Crystal record: InGaAl2Sb4 (Pm)

The starting structure is that of GaSb (F-43m), with 1/2 of the Ga replaced by Al and 1/4 of the Ga replaced by In in one ordered arrangement.

How was it computed?
PBEsol: plane-wave DFT (VASP), gave the structure
HSE06@PBE: hybrid DFT (GPAW), at the PBEsol geometry
PET-OMat-S: machine-learned potential, relaxed for itself

Computing times, on virtual CPUs of a shared server
Method | k-points | One run
PBEsol (VASP) | 3×5×3 | not given
r2SCAN (GPAW) | 3×5×3 | 2.6 min on 4 CPUs
HSE06@PBE (GPAW) | 2×3×2 | 91 s on 2 CPUs
PET-OMat-S | n/a | under 1 s on 1 CPU
One run is the wall time to compute the 8-atom cell from scratch, at fixed geometry with those k-points, plus any analysis of its bands, orbitals and charges, which differs between methods.

The hardness isn't simulated, but is estimated as 0.151 times the shear modulus, by Teter's empirical rule. In tests on known covalent crystals, that was typically within 20% of the measured hardness, and at times 50% off. It leaves out the hardening of real samples by alloying, dopants and other defects.

Where are the atoms?
The crystal is monoclinic, Pm (No. 6), with a = 7.625 Å, b = 4.424 Å, c = 7.636 Å, β = 109.3°. Its sites are Al 1b (0.499, 1/2, 0.999), 1a (0.499, 0, 0.500); Ga 1b (0.001, 1/2, 0.501); In 1a (0.000, 0, 0.999); Sb 1b (0.867, 1/2, 0.135), 1a (0.387, 0, 0.129), 1a (0.872, 0, 0.613), 1b (0.374, 1/2, 0.624).

What is known of its stability?
At 0 K, PBEsol finds no imaginary vibration at the zone centre.

What does the calculation predict?
Band gap (eV): PBEsol gives 0.19, HSE06@PBE gives 0.83
Formation energy (eV/atom): PBEsol gives −0.084, PET-OMat-S gives −0.123
Volume per atom (Å³): PBEsol gives 30.39, PET-OMat-S gives 31.69
Bulk modulus (GPa): PBEsol gives 50, PET-OMat-S gives 44
Vickers hardness estimate (GPa): PBEsol gives 4.0, PET-OMat-S gives 3.7

The PBEsol gap is so narrow that the bands may be crossed or inverted.